Relaxed structures: BaRh2In

Films of BaRh2In with (11-20) faces were cut to different thicknesses. Each has the bulk's composition, and bare surfaces. Indices refer to the conventional cell of the ordered crystal (R-3m). The in-plane lattice was held at the bulk's, and all atoms relaxed.

The (11-20) surface of BaRh2In (R-3m), 4.6 Å film, relaxed in r2SCAN:
8
Lattice="7.7085 -0.0452 0 -2.0736 5.7909 0 0 0 15.3087" pbc="T T F"
In -1.037 2.895 6.225
Ba 2.817 2.873 6.532
Rh 4.874 0.706 6.711
Rh 0.761 5.04 6.711
Rh 5.652 2.122 8.598
Rh -0.017 3.624 8.598
Ba 0 0 8.777
In 3.854 -0.023 9.084

The (11-20) surface of BaRh2In (R-3m), 4.6 Å film, relaxed in PBEsol:
8
Lattice="7.6147 0 0 -2.0148 5.7099 0 0 0 15.3087" pbc="T T F"
In -1.007 2.855 6.23
Ba 2.8 2.855 6.567
Rh 4.822 0.729 6.707
Rh 0.778 4.981 6.707
Rh 5.592 2.126 8.602
Rh 0.008 3.584 8.602
Ba 0 0 8.742
In 3.807 0 9.079

The (11-20) surface of BaRh2In (R-3m), 6.9 Å film, relaxed in r2SCAN:
12
Lattice="7.7085 -0.0452 0 -2.0736 5.7909 0 0 0 17.6174" pbc="T T F"
In -1.037 2.895 6.316
Ba 2.817 2.873 6.28
Rh 4.854 0.919 6.634
Rh 0.781 4.826 6.634
Ba 0 0 8.809
In 3.854 -0.023 8.809
Rh 5.626 2.195 8.809
Rh 0.009 3.551 8.809
Rh 4.854 0.919 10.983
Rh 0.781 4.826 10.983
In -1.037 2.895 11.301
Ba 2.817 2.873 11.337

The (11-20) surface of BaRh2In (R-3m), 6.9 Å film, relaxed in PBEsol:
12
Lattice="7.6147 0 0 -2.0148 5.7099 0 0 0 17.6174" pbc="T T F"
In -1.007 2.855 6.337
Ba 2.8 2.855 6.316
Rh 4.795 0.929 6.635
Rh 0.805 4.781 6.635
Ba 0 0 8.809
In 3.807 0 8.809
Rh 5.556 2.201 8.809
Rh 0.044 3.509 8.809
Rh 4.795 0.929 10.982
Rh 0.805 4.781 10.982
In -1.007 2.855 11.281
Ba 2.8 2.855 11.301

The (11-20) surface of BaRh2In (R-3m), 9.2 Å film, relaxed in r2SCAN:
16
Lattice="7.7085 -0.0452 0 -2.0736 5.7909 0 0 0 19.9261" pbc="T T F"
Ba 2.817 2.873 6.254
In -1.037 2.895 6.356
Rh 4.826 0.855 6.612
Rh 0.809 4.891 6.612
Ba 0 0 8.654
Rh 5.602 2.065 8.758
Rh 0.033 3.681 8.758
In 3.854 -0.023 8.88
In -1.037 2.895 11.046
Rh 4.924 0.763 11.168
Rh 0.711 4.983 11.168
Ba 2.817 2.873 11.272
Rh 5.7 1.973 13.315
Rh -0.065 3.773 13.315
In 3.854 -0.023 13.57
Ba 0 0 13.672

The (11-20) surface of BaRh2In (R-3m), 9.2 Å film, relaxed in PBEsol:
16
Lattice="7.6147 0 0 -2.0148 5.7099 0 0 0 19.9261" pbc="T T F"
Ba 2.8 2.855 6.305
In -1.007 2.855 6.372
Rh 4.776 0.871 6.62
Rh 0.824 4.839 6.62
Ba 0 0 8.674
Rh 5.539 2.077 8.767
Rh 0.061 3.633 8.767
In 3.807 0 8.881
In -1.007 2.855 11.045
Rh 4.875 0.778 11.16
Rh 0.725 4.932 11.16
Ba 2.8 2.855 11.253
Rh 5.639 1.984 13.306
Rh -0.039 3.726 13.306
Ba 0 0 13.621
In 3.807 0 13.554
